Relaxed structures: InGa3AlSb5

Biaxial strain was applied to InGa3AlSb5 in the (0001) plane. Positive strain is tensile. Indices refer to the conventional cell of the ordered crystal (R3m). The atoms and the rest of the lattice relaxed, so that the only stress is the imposed one.

InGa3AlSb5 (R3m), relaxed in vdW-DF-cx (VASP):
{"group": "R3m", "cell": {"a": 4.403, "c": 53.916}, "sites": [["Al", "3a", 0, 0, 0.4006], ["Ga", "3a", 0, 0, 0.0018], ["Ga", "3a", 0, 0, 0.1978], ["Ga", "3a", 0, 0, 0.7995], ["In", "3a", 0, 0, 0.6004], ["Sb", "3a", 0, 0, 0.0512], ["Sb", "3a", 0, 0, 0.2469], ["Sb", "3a", 0, 0, 0.4503], ["Sb", "3a", 0, 0, 0.6527], ["Sb", "3a", 0, 0, 0.8488]]}

InGa3AlSb5 (R3m), relaxed in GAM (VASP):
{"group": "R3m", "cell": {"a": 4.526, "c": 55.394}, "sites": [["Al", "3a", 0, 0, 0.5993], ["Ga", "3a", 0, 0, 0.2008], ["Ga", "3a", 0, 0, 0.8022], ["Ga", "3a", 0, 0, 0.9979], ["In", "3a", 0, 0, 0.3998], ["Sb", "3a", 0, 0, 0.1514], ["Sb", "3a", 0, 0, 0.3473], ["Sb", "3a", 0, 0, 0.5502], ["Sb", "3a", 0, 0, 0.7528], ["Sb", "3a", 0, 0, 0.9483]]}

InGa3AlSb5 (R3m), relaxed in r2SCAN+SOC (our DFT code):
{"group": "R3m", "cell": {"a": 4.405, "c": 53.991}, "sites": [["Al", "3a", 0, 0, 0.4006], ["Ga", "3a", 0, 0, 0.0019], ["Ga", "3a", 0, 0, 0.1978], ["Ga", "3a", 0, 0, 0.7995], ["In", "3a", 0, 0, 0.6003], ["Sb", "3a", 0, 0, 0.0513], ["Sb", "3a", 0, 0, 0.2469], ["Sb", "3a", 0, 0, 0.4502], ["Sb", "3a", 0, 0, 0.6527], ["Sb", "3a", 0, 0, 0.8487]]}

InGa3AlSb5 (R3m), relaxed in HISS (our DFT code):
{"group": "R3m", "cell": {"a": 4.372, "c": 53.708}, "sites": [["Al", "3a", 0, 0, 0.4006], ["Ga", "3a", 0, 0, 0.0018], ["Ga", "3a", 0, 0, 0.198], ["Ga", "3a", 0, 0, 0.7996], ["In", "3a", 0, 0, 0.6003], ["Sb", "3a", 0, 0, 0.0511], ["Sb", "3a", 0, 0, 0.247], ["Sb", "3a", 0, 0, 0.4502], ["Sb", "3a", 0, 0, 0.6525], ["Sb", "3a", 0, 0, 0.8488]]}

InGa3AlSb5 (R3m), -2% biaxial strain in the (0001) plane, relaxed in r2SCAN (our DFT code):
{"group": "R3m", "cell": {"a": 4.316, "c": 54.512}, "sites": [["Al", "3a", 0, 0, 0.4009], ["Ga", "3a", 0, 0, 0.0022], ["Ga", "3a", 0, 0, 0.198], ["Ga", "3a", 0, 0, 0.7998], ["In", "3a", 0, 0, 0.6007], ["Sb", "3a", 0, 0, 0.051], ["Sb", "3a", 0, 0, 0.2465], ["Sb", "3a", 0, 0, 0.45], ["Sb", "3a", 0, 0, 0.6525], ["Sb", "3a", 0, 0, 0.8484]]}

InGa3AlSb5 (R3m), -2% biaxial strain in the (0001) plane, relaxed in PBEsol (our DFT code):
{"group": "R3m", "cell": {"a": 4.301, "c": 54.315}, "sites": [["Al", "3a", 0, 0, 0.4009], ["Ga", "3a", 0, 0, 0.0021], ["Ga", "3a", 0, 0, 0.198], ["Ga", "3a", 0, 0, 0.7998], ["In", "3a", 0, 0, 0.6008], ["Sb", "3a", 0, 0, 0.0509], ["Sb", "3a", 0, 0, 0.2465], ["Sb", "3a", 0, 0, 0.45], ["Sb", "3a", 0, 0, 0.6524], ["Sb", "3a", 0, 0, 0.8484]]}

InGa3AlSb5 (R3m), -2% biaxial strain in the (0001) plane, relaxed in GAM (VASP):
{"group": "R3m", "cell": {"a": 4.436, "c": 55.872}, "sites": [["Al", "3a", 0, 0, 0.4009], ["Ga", "3a", 0, 0, 0.0024], ["Ga", "3a", 0, 0, 0.198], ["Ga", "3a", 0, 0, 0.7994], ["In", "3a", 0, 0, 0.6006], ["Sb", "3a", 0, 0, 0.0515], ["Sb", "3a", 0, 0, 0.2468], ["Sb", "3a", 0, 0, 0.4496], ["Sb", "3a", 0, 0, 0.6526], ["Sb", "3a", 0, 0, 0.8483]]}

InGa3AlSb5 (R3m), -2% biaxial strain in the (0001) plane, relaxed in r2SCAN+SOC (our DFT code):
{"group": "R3m", "cell": {"a": 4.316, "c": 54.526}, "sites": [["Al", "3a", 0, 0, 0.5991], ["Ga", "3a", 0, 0, 0.2002], ["Ga", "3a", 0, 0, 0.802], ["Ga", "3a", 0, 0, 0.9978], ["In", "3a", 0, 0, 0.3992], ["Sb", "3a", 0, 0, 0.1516], ["Sb", "3a", 0, 0, 0.3475], ["Sb", "3a", 0, 0, 0.55], ["Sb", "3a", 0, 0, 0.7535], ["Sb", "3a", 0, 0, 0.949]]}

InGa3AlSb5 (R3m), -2% biaxial strain in the (0001) plane, relaxed in HISS (our DFT code):
{"group": "R3m", "cell": {"a": 4.285, "c": 54.223}, "sites": [["Al", "3a", 0, 0, 0.5991], ["Ga", "3a", 0, 0, 0.2001], ["Ga", "3a", 0, 0, 0.8018], ["Ga", "3a", 0, 0, 0.9979], ["In", "3a", 0, 0, 0.3993], ["Sb", "3a", 0, 0, 0.1515], ["Sb", "3a", 0, 0, 0.3477], ["Sb", "3a", 0, 0, 0.55], ["Sb", "3a", 0, 0, 0.7534], ["Sb", "3a", 0, 0, 0.9492]]}

InGa3AlSb5 (R3m), -1% biaxial strain in the (0001) plane, relaxed in r2SCAN (our DFT code):
{"group": "R3m", "cell": {"a": 4.36, "c": 54.242}, "sites": [["Al", "3a", 0, 0, 0.5992], ["Ga", "3a", 0, 0, 0.2003], ["Ga", "3a", 0, 0, 0.8021], ["Ga", "3a", 0, 0, 0.9979], ["In", "3a", 0, 0, 0.3995], ["Sb", "3a", 0, 0, 0.1514], ["Sb", "3a", 0, 0, 0.3474], ["Sb", "3a", 0, 0, 0.5499], ["Sb", "3a", 0, 0, 0.7533], ["Sb", "3a", 0, 0, 0.9489]]}

InGa3AlSb5 (R3m), -1% biaxial strain in the (0001) plane, relaxed in PBEsol (our DFT code):
{"group": "R3m", "cell": {"a": 4.345, "c": 54.019}, "sites": [["Al", "3a", 0, 0, 0.5992], ["Ga", "3a", 0, 0, 0.2004], ["Ga", "3a", 0, 0, 0.8021], ["Ga", "3a", 0, 0, 0.998], ["In", "3a", 0, 0, 0.3994], ["Sb", "3a", 0, 0, 0.1514], ["Sb", "3a", 0, 0, 0.3474], ["Sb", "3a", 0, 0, 0.5499], ["Sb", "3a", 0, 0, 0.7533], ["Sb", "3a", 0, 0, 0.9489]]}

InGa3AlSb5 (R3m), -1% biaxial strain in the (0001) plane, relaxed in GAM (VASP):
{"group": "R3m", "cell": {"a": 4.481, "c": 55.623}, "sites": [["Al", "3a", 0, 0, 0.5992], ["Ga", "3a", 0, 0, 0.2007], ["Ga", "3a", 0, 0, 0.8021], ["Ga", "3a", 0, 0, 0.9978], ["In", "3a", 0, 0, 0.3996], ["Sb", "3a", 0, 0, 0.1516], ["Sb", "3a", 0, 0, 0.3474], ["Sb", "3a", 0, 0, 0.5503], ["Sb", "3a", 0, 0, 0.753], ["Sb", "3a", 0, 0, 0.9484]]}

InGa3AlSb5 (R3m), -1% biaxial strain in the (0001) plane, relaxed in r2SCAN+SOC (our DFT code):
{"group": "R3m", "cell": {"a": 4.36, "c": 54.257}, "sites": [["Al", "3a", 0, 0, 0.4008], ["Ga", "3a", 0, 0, 0.0021], ["Ga", "3a", 0, 0, 0.1979], ["Ga", "3a", 0, 0, 0.7996], ["In", "3a", 0, 0, 0.6006], ["Sb", "3a", 0, 0, 0.0511], ["Sb", "3a", 0, 0, 0.2467], ["Sb", "3a", 0, 0, 0.4501], ["Sb", "3a", 0, 0, 0.6526], ["Sb", "3a", 0, 0, 0.8486]]}

InGa3AlSb5 (R3m), -1% biaxial strain in the (0001) plane, relaxed in HISS (our DFT code):
{"group": "R3m", "cell": {"a": 4.329, "c": 53.959}, "sites": [["Al", "3a", 0, 0, 0.5992], ["Ga", "3a", 0, 0, 0.2003], ["Ga", "3a", 0, 0, 0.8019], ["Ga", "3a", 0, 0, 0.9981], ["In", "3a", 0, 0, 0.3995], ["Sb", "3a", 0, 0, 0.1513], ["Sb", "3a", 0, 0, 0.3476], ["Sb", "3a", 0, 0, 0.5499], ["Sb", "3a", 0, 0, 0.7532], ["Sb", "3a", 0, 0, 0.949]]}

InGa3AlSb5 (R3m), +1% biaxial strain in the (0001) plane, relaxed in r2SCAN (our DFT code):
{"group": "R3m", "cell": {"a": 4.448, "c": 53.719}, "sites": [["Al", "3a", 0, 0, 0.4005], ["Ga", "3a", 0, 0, 0.0018], ["Ga", "3a", 0, 0, 0.1978], ["Ga", "3a", 0, 0, 0.7994], ["In", "3a", 0, 0, 0.6001], ["Sb", "3a", 0, 0, 0.0514], ["Sb", "3a", 0, 0, 0.2471], ["Sb", "3a", 0, 0, 0.4503], ["Sb", "3a", 0, 0, 0.6528], ["Sb", "3a", 0, 0, 0.8489]]}

InGa3AlSb5 (R3m), +1% biaxial strain in the (0001) plane, relaxed in PBEsol (our DFT code):
{"group": "R3m", "cell": {"a": 4.433, "c": 53.449}, "sites": [["Al", "3a", 0, 0, 0.5995], ["Ga", "3a", 0, 0, 0.2007], ["Ga", "3a", 0, 0, 0.8023], ["Ga", "3a", 0, 0, 0.9983], ["In", "3a", 0, 0, 0.3999], ["Sb", "3a", 0, 0, 0.1511], ["Sb", "3a", 0, 0, 0.3472], ["Sb", "3a", 0, 0, 0.5496], ["Sb", "3a", 0, 0, 0.7528], ["Sb", "3a", 0, 0, 0.9486]]}

InGa3AlSb5 (R3m), +1% biaxial strain in the (0001) plane, relaxed in GAM (VASP):
{"group": "R3m", "cell": {"a": 4.572, "c": 55.177}, "sites": [["Al", "3a", 0, 0, 0.5995], ["Ga", "3a", 0, 0, 0.2009], ["Ga", "3a", 0, 0, 0.8021], ["Ga", "3a", 0, 0, 0.9979], ["In", "3a", 0, 0, 0.4], ["Sb", "3a", 0, 0, 0.1513], ["Sb", "3a", 0, 0, 0.3472], ["Sb", "3a", 0, 0, 0.5502], ["Sb", "3a", 0, 0, 0.7526], ["Sb", "3a", 0, 0, 0.9482]]}

InGa3AlSb5 (R3m), +1% biaxial strain in the (0001) plane, relaxed in r2SCAN+SOC (our DFT code):
{"group": "R3m", "cell": {"a": 4.449, "c": 53.733}, "sites": [["Al", "3a", 0, 0, 0.5995], ["Ga", "3a", 0, 0, 0.2006], ["Ga", "3a", 0, 0, 0.8022], ["Ga", "3a", 0, 0, 0.9982], ["In", "3a", 0, 0, 0.3999], ["Sb", "3a", 0, 0, 0.1511], ["Sb", "3a", 0, 0, 0.3472], ["Sb", "3a", 0, 0, 0.5497], ["Sb", "3a", 0, 0, 0.7529], ["Sb", "3a", 0, 0, 0.9486]]}

InGa3AlSb5 (R3m), +1% biaxial strain in the (0001) plane, relaxed in HISS (our DFT code):
{"group": "R3m", "cell": {"a": 4.416, "c": 53.468}, "sites": [["Al", "3a", 0, 0, 0.5995], ["Ga", "3a", 0, 0, 0.2005], ["Ga", "3a", 0, 0, 0.8021], ["Ga", "3a", 0, 0, 0.9983], ["In", "3a", 0, 0, 0.3999], ["Sb", "3a", 0, 0, 0.1511], ["Sb", "3a", 0, 0, 0.3474], ["Sb", "3a", 0, 0, 0.5497], ["Sb", "3a", 0, 0, 0.7528], ["Sb", "3a", 0, 0, 0.9487]]}

InGa3AlSb5 (R3m), +2% biaxial strain in the (0001) plane, relaxed in r2SCAN (our DFT code):
{"group": "R3m", "cell": {"a": 4.492, "c": 53.465}, "sites": [["Al", "3a", 0, 0, 0.4003], ["Ga", "3a", 0, 0, 0.0016], ["Ga", "3a", 0, 0, 0.1977], ["Ga", "3a", 0, 0, 0.7993], ["In", "3a", 0, 0, 0.5999], ["Sb", "3a", 0, 0, 0.0516], ["Sb", "3a", 0, 0, 0.2473], ["Sb", "3a", 0, 0, 0.4504], ["Sb", "3a", 0, 0, 0.6529], ["Sb", "3a", 0, 0, 0.849]]}

InGa3AlSb5 (R3m), +2% biaxial strain in the (0001) plane, relaxed in PBEsol (our DFT code):
{"group": "R3m", "cell": {"a": 4.476, "c": 53.141}, "sites": [["Al", "3a", 0, 0, 0.4003], ["Ga", "3a", 0, 0, 0.0015], ["Ga", "3a", 0, 0, 0.1976], ["Ga", "3a", 0, 0, 0.7992], ["In", "3a", 0, 0, 0.5999], ["Sb", "3a", 0, 0, 0.0516], ["Sb", "3a", 0, 0, 0.2474], ["Sb", "3a", 0, 0, 0.4506], ["Sb", "3a", 0, 0, 0.6529], ["Sb", "3a", 0, 0, 0.8491]]}

InGa3AlSb5 (R3m), +2% biaxial strain in the (0001) plane, relaxed in vdW-DF-cx (VASP):
{"group": "R3m", "cell": {"a": 4.491, "c": 53.295}, "sites": [["Al", "3a", 0, 0, 0.5997], ["Ga", "3a", 0, 0, 0.2008], ["Ga", "3a", 0, 0, 0.8026], ["Ga", "3a", 0, 0, 0.9985], ["In", "3a", 0, 0, 0.4001], ["Sb", "3a", 0, 0, 0.1509], ["Sb", "3a", 0, 0, 0.3471], ["Sb", "3a", 0, 0, 0.5494], ["Sb", "3a", 0, 0, 0.7527], ["Sb", "3a", 0, 0, 0.9484]]}

InGa3AlSb5 (R3m), +2% biaxial strain in the (0001) plane, relaxed in GAM (VASP):
{"group": "R3m", "cell": {"a": 4.617, "c": 54.958}, "sites": [["Al", "3a", 0, 0, 0.4004], ["Ga", "3a", 0, 0, 0.0019], ["Ga", "3a", 0, 0, 0.1978], ["Ga", "3a", 0, 0, 0.799], ["In", "3a", 0, 0, 0.5998], ["Sb", "3a", 0, 0, 0.0519], ["Sb", "3a", 0, 0, 0.2476], ["Sb", "3a", 0, 0, 0.4499], ["Sb", "3a", 0, 0, 0.6529], ["Sb", "3a", 0, 0, 0.8488]]}

InGa3AlSb5 (R3m), +2% biaxial strain in the (0001) plane, relaxed in r2SCAN+SOC (our DFT code):
{"group": "R3m", "cell": {"a": 4.493, "c": 53.469}, "sites": [["Al", "3a", 0, 0, 0.4003], ["Ga", "3a", 0, 0, 0.0016], ["Ga", "3a", 0, 0, 0.1977], ["Ga", "3a", 0, 0, 0.7993], ["In", "3a", 0, 0, 0.5999], ["Sb", "3a", 0, 0, 0.0516], ["Sb", "3a", 0, 0, 0.2473], ["Sb", "3a", 0, 0, 0.4504], ["Sb", "3a", 0, 0, 0.6529], ["Sb", "3a", 0, 0, 0.849]]}

InGa3AlSb5 (R3m), +2% biaxial strain in the (0001) plane, relaxed in HISS (our DFT code):
{"group": "R3m", "cell": {"a": 4.46, "c": 53.249}, "sites": [["Al", "3a", 0, 0, 0.5996], ["Ga", "3a", 0, 0, 0.2006], ["Ga", "3a", 0, 0, 0.8021], ["Ga", "3a", 0, 0, 0.9984], ["In", "3a", 0, 0, 0.4002], ["Sb", "3a", 0, 0, 0.1509], ["Sb", "3a", 0, 0, 0.3474], ["Sb", "3a", 0, 0, 0.5496], ["Sb", "3a", 0, 0, 0.7526], ["Sb", "3a", 0, 0, 0.9486]]}

InGa3AlSb5 (R3m), +2% biaxial strain in the (0001) plane, other dimensions held, relaxed in r2SCAN (our DFT code):
{"group": "R3m", "cell": {"a": 4.492, "c": 53.978}, "sites": [["Al", "3a", 0, 0, 0.4004], ["Ga", "3a", 0, 0, 0.0017], ["Ga", "3a", 0, 0, 0.1978], ["Ga", "3a", 0, 0, 0.7994], ["In", "3a", 0, 0, 0.6], ["Sb", "3a", 0, 0, 0.0515], ["Sb", "3a", 0, 0, 0.2472], ["Sb", "3a", 0, 0, 0.4503], ["Sb", "3a", 0, 0, 0.6528], ["Sb", "3a", 0, 0, 0.8489]]}

InGa3AlSb5 (R3m), +2% biaxial strain in the (0001) plane, other dimensions held, relaxed in PBEsol (our DFT code):
{"group": "R3m", "cell": {"a": 4.476, "c": 53.73}, "sites": [["Al", "3a", 0, 0, 0.4004], ["Ga", "3a", 0, 0, 0.0016], ["Ga", "3a", 0, 0, 0.1977], ["Ga", "3a", 0, 0, 0.7993], ["In", "3a", 0, 0, 0.6], ["Sb", "3a", 0, 0, 0.0514], ["Sb", "3a", 0, 0, 0.2473], ["Sb", "3a", 0, 0, 0.4504], ["Sb", "3a", 0, 0, 0.6528], ["Sb", "3a", 0, 0, 0.849]]}

InGa3AlSb5 (R3m), +2% biaxial strain in the (0001) plane, other dimensions held, relaxed in GAM (VASP):
{"group": "R3m", "cell": {"a": 4.617, "c": 55.4}, "sites": [["Al", "3a", 0, 0, 0.4005], ["Ga", "3a", 0, 0, 0.002], ["Ga", "3a", 0, 0, 0.1978], ["Ga", "3a", 0, 0, 0.7991], ["In", "3a", 0, 0, 0.5999], ["Sb", "3a", 0, 0, 0.0519], ["Sb", "3a", 0, 0, 0.2475], ["Sb", "3a", 0, 0, 0.4498], ["Sb", "3a", 0, 0, 0.6528], ["Sb", "3a", 0, 0, 0.8487]]}

InGa3AlSb5 (R3m), +2% biaxial strain in the (0001) plane, other dimensions held, relaxed in r2SCAN+SOC (our DFT code):
{"group": "R3m", "cell": {"a": 4.493, "c": 53.991}, "sites": [["Al", "3a", 0, 0, 0.4004], ["Ga", "3a", 0, 0, 0.0017], ["Ga", "3a", 0, 0, 0.1978], ["Ga", "3a", 0, 0, 0.7994], ["In", "3a", 0, 0, 0.6], ["Sb", "3a", 0, 0, 0.0515], ["Sb", "3a", 0, 0, 0.2472], ["Sb", "3a", 0, 0, 0.4503], ["Sb", "3a", 0, 0, 0.6528], ["Sb", "3a", 0, 0, 0.8489]]}

InGa3AlSb5 (R3m), +2% biaxial strain in the (0001) plane, other dimensions held, relaxed in HISS (our DFT code):
{"group": "R3m", "cell": {"a": 4.46, "c": 53.703}, "sites": [["Al", "3a", 0, 0, 0.5996], ["Ga", "3a", 0, 0, 0.2005], ["Ga", "3a", 0, 0, 0.8021], ["Ga", "3a", 0, 0, 0.9983], ["In", "3a", 0, 0, 0.4001], ["Sb", "3a", 0, 0, 0.151], ["Sb", "3a", 0, 0, 0.3474], ["Sb", "3a", 0, 0, 0.5497], ["Sb", "3a", 0, 0, 0.7527], ["Sb", "3a", 0, 0, 0.9487]]}
